Relaxed structures: HfO2

In HfO2, every Hf atom was replaced by Ti or Zr. Each began in the structure of HfO2, and the atoms and the lattice relaxed within its symmetry.

TiO2 (Fm-3m), held on the lattice of HfO2, relaxed in PBEsol:
{"group": "Fm-3m", "cell": {"a": 5.044}, "sites": [["O", "8c", 0.25, 0.25, 0.25], ["Ti", "4a", 0, 0, 0]]}
